Relaxed structures: La2O3

Films of La2O3 with (11-20) faces were cut to different thicknesses. Each has the bulk's composition, and bare surfaces. The in-plane lattice was held at the bulk's, and all atoms relaxed.

The (11-20) surface of La2O3 (P-3m1), 3.9 Å film, relaxed in PBEsol:
10
Lattice="6.0398 0 0 0 6.7657 0 0 0 14.953" pbc="T T F"
O 2.213 1.123 6.481
O 3.827 5.643 6.481
La 4.52 1.176 6.674
La 1.52 5.59 6.674
O 0 3.383 6.989
O 0 0 7.964
La 1.52 2.207 8.279
La 4.52 4.559 8.279
O 3.827 2.26 8.472
O 2.213 4.506 8.472

The (11-20) surface of La2O3 (P-3m1), 5.9 Å film, relaxed in PBEsol:
15
Lattice="6.0398 0 0 0 6.7657 0 0 0 16.906" pbc="T T F"
O 2.141 1.024 6.421
O 3.899 5.742 6.421
La 4.419 1.159 6.559
La 1.621 5.607 6.559
O 0 3.383 6.909
O 0 0 8.453
O 3.806 2.146 8.453
La 1.372 2.237 8.453
La 4.668 4.528 8.453
O 2.234 4.62 8.453
O 0 3.383 9.997
La 4.419 1.159 10.347
La 1.621 5.607 10.347
O 2.141 1.024 10.485
O 3.899 5.742 10.485

The (11-20) surface of La2O3 (P-3m1), 7.8 Å film, relaxed in PBEsol:
20
Lattice="6.0398 0 0 0 6.7657 0 0 0 18.8589" pbc="T T F"
O 2.206 1.079 6.454
O 3.834 5.686 6.454
La 4.497 1.146 6.605
La 1.543 5.619 6.605
O 0 3.383 6.904
O 0 0 8.178
La 1.477 2.23 8.325
La 4.563 4.536 8.325
O 3.894 2.219 8.444
O 2.146 4.547 8.444
O 2.146 1.164 10.415
O 3.894 5.602 10.415
La 4.563 1.153 10.534
La 1.477 5.613 10.534
O 0 3.383 10.68
O 0 0 11.955
La 1.543 2.237 12.254
La 4.497 4.529 12.254
O 3.834 2.304 12.405
O 2.206 4.462 12.405
